HfSiC2 (P-4m2)

This crystal was built from SiC (F-43m) by replacing 50% of the Si by Mo in an ordered pattern, then replacing Mo by Hf.

Method
We optimised the atoms and lattice with plane-wave PBE in GPAW, keeping the symmetry. For comparison we relaxed it with the machine-learned potential PET-OMat-S.

Computing times, on virtual CPUs of a shared server
Method | k-points | One run
PBE (GPAW) | 11×11×7 | 50 s on 2 CPUs
r2SCAN (VASP) | 11×11×7 | not given
PET-OMat-S | n/a | under 1 s on 1 CPU
One run is the wall time to compute the 4-atom cell from scratch, at fixed geometry with those k-points, plus any analysis of its bands, orbitals and charges, which differs between methods.

The formation energy's elemental references include diamond-cubic C.

Structure
The crystal is tetragonal (P-4m2). Its primitive cell in JSON:
{"lattice_angstrom": [[0.0, 2.3481, -2.3481], [0.0, 2.3481, 2.3481], [4.8351, 0.0, 0.0]], "species": ["C", "C", "Hf", "Si"], "fractional": [[0.0, 0.0, 0.0343], [0.5, 0.5, 0.4657], [0.0, 0.5, 0.75], [0.5, 0.0, 0.25]]}

Hf has 4 C at 2.16 Å; Si has 4 C at 1.96 Å.

Properties
Method | Formation energy (eV/atom) | Volume per atom (Å³) | Bulk modulus (GPa)
PBE | 0.016 | 13.33 | n/a
PET-OMat-S | −0.023 | 13.23 | 168

It has no band gap in PBE.

Stability
At 0 K, PET-OMat-S finds no imaginary vibration in a supercell of 32 atoms.